Relaxed structures: Sc4As3S

In Sc4As3S, a fraction x of the Sc atoms was replaced by Y. Every composition used one cell of 8 atoms with 4 of these sites, and the atoms and the lattice relaxed.

YSc3As3S (Amm2), relaxed in PBEsol (our DFT code):
{"group": "Amm2", "cell": {"a": 3.839, "b": 10.909, "c": 7.677}, "sites": [["As", "2b", 0.5, 0, 0.5106], ["As", "4d", 0, 0.2445, 0.7503], ["S", "2b", 0.5, 0, 0.99], ["Sc", "2a", 0, 0, 0.7522], ["Sc", "4e", 0.5, 0.249, 0.5], ["Y", "2a", 0, 0, 0.2466]]}

YSc3As3S (Amm2), relaxed in HSE06 (our DFT code):
{"group": "Amm2", "cell": {"a": 3.876, "b": 11.032, "c": 7.741}, "sites": [["As", "2b", 0.5, 0, 0.5104], ["As", "4d", 0, 0.2446, 0.7505], ["S", "2b", 0.5, 0, 0.9901], ["Sc", "2a", 0, 0, 0.7505], ["Sc", "4e", 0.5, 0.2478, 0.5002], ["Y", "2a", 0, 0, 0.2477]]}

Y2Sc2As3S (Cmmm), relaxed in PBEsol (our DFT code):
{"group": "Cmmm", "cell": {"a": 7.871, "b": 10.993, "c": 3.934}, "sites": [["As", "2c", 0, 0.5, 0.5], ["As", "4e", 0.25, 0.25, 0], ["S", "2d", 0, 0, 0.5], ["Sc", "4g", 0.2446, 0.5, 0], ["Y", "4j", 0, 0.2462, 0.5]]}

Y2Sc2As3S (Cmmm), relaxed in BEEF-vdW (VASP):
{"group": "Cmmm", "cell": {"a": 8.013, "b": 11.16, "c": 4.001}, "sites": [["As", "2c", 0, 0.5, 0.5], ["As", "4e", 0.25, 0.25, 0], ["S", "2d", 0, 0, 0.5], ["Sc", "4g", 0.2417, 0.5, 0], ["Y", "4j", 0, 0.2459, 0.5]]}

Y2Sc2As3S (Cmmm), relaxed in HSE06 (our DFT code):
{"group": "Cmmm", "cell": {"a": 7.948, "b": 11.089, "c": 3.975}, "sites": [["As", "2c", 0, 0.5, 0.5], ["As", "4e", 0.25, 0.25, 0], ["S", "2d", 0, 0, 0.5], ["Sc", "4g", 0.2424, 0.5, 0], ["Y", "4j", 0, 0.2465, 0.5]]}

Y2Sc2As3S (Cmmm), relaxed in HISS (our DFT code):
{"group": "Cmmm", "cell": {"a": 7.947, "b": 11.076, "c": 3.974}, "sites": [["As", "2c", 0, 0.5, 0.5], ["As", "4e", 0.25, 0.25, 0], ["S", "2d", 0, 0, 0.5], ["Sc", "4g", 0.2417, 0.5, 0], ["Y", "4j", 0, 0.2467, 0.5]]}

Y3ScAs3S (Amm2), relaxed in PBEsol (our DFT code):
{"group": "Amm2", "cell": {"a": 3.977, "b": 11.169, "c": 7.945}, "sites": [["As", "2b", 0.5, 0, 0.51], ["As", "4d", 0, 0.2445, 0.75], ["S", "2b", 0.5, 0, 0.9922], ["Sc", "2a", 0, 0, 0.7466], ["Y", "2a", 0, 0, 0.2514], ["Y", "4e", 0.5, 0.2478, 0.9999]]}

Y3ScAs3S (Amm2), relaxed in HSE06 (our DFT code):
{"group": "Amm2", "cell": {"a": 4.018, "b": 11.278, "c": 8.022}, "sites": [["As", "2b", 0.5, 0, 0.5099], ["As", "4d", 0, 0.2445, 0.7502], ["S", "2b", 0.5, 0, 0.9925], ["Sc", "2a", 0, 0, 0.7444], ["Y", "2a", 0, 0, 0.2528], ["Y", "4e", 0.5, 0.2483, 0]]}

Y4As3S (Cmmm), relaxed in PBEsol (our DFT code):
{"group": "Cmmm", "cell": {"a": 8.035, "b": 11.36, "c": 4.021}, "sites": [["As", "2c", 0, 0.5, 0.5], ["As", "4e", 0.25, 0.25, 0], ["S", "2d", 0, 0, 0.5], ["Y", "4g", 0.2499, 0, 0], ["Y", "4j", 0, 0.2496, 0.5]]}

Y4As3S (Cmmm), relaxed in HSE06 (our DFT code):
{"group": "Cmmm", "cell": {"a": 8.11, "b": 11.482, "c": 4.063}, "sites": [["As", "2c", 0, 0.5, 0.5], ["As", "4e", 0.25, 0.25, 0], ["S", "2d", 0, 0, 0.5], ["Y", "4g", 0.2487, 0.5, 0], ["Y", "4j", 0, 0.2503, 0.5]]}

Y4As3S (Cmmm), relaxed in HISS (our DFT code):
{"group": "Cmmm", "cell": {"a": 8.108, "b": 11.477, "c": 4.062}, "sites": [["As", "2c", 0, 0.5, 0.5], ["As", "4e", 0.25, 0.25, 0], ["S", "2d", 0, 0, 0.5], ["Y", "4g", 0.2483, 0.5, 0], ["Y", "4j", 0, 0.2505, 0.5]]}
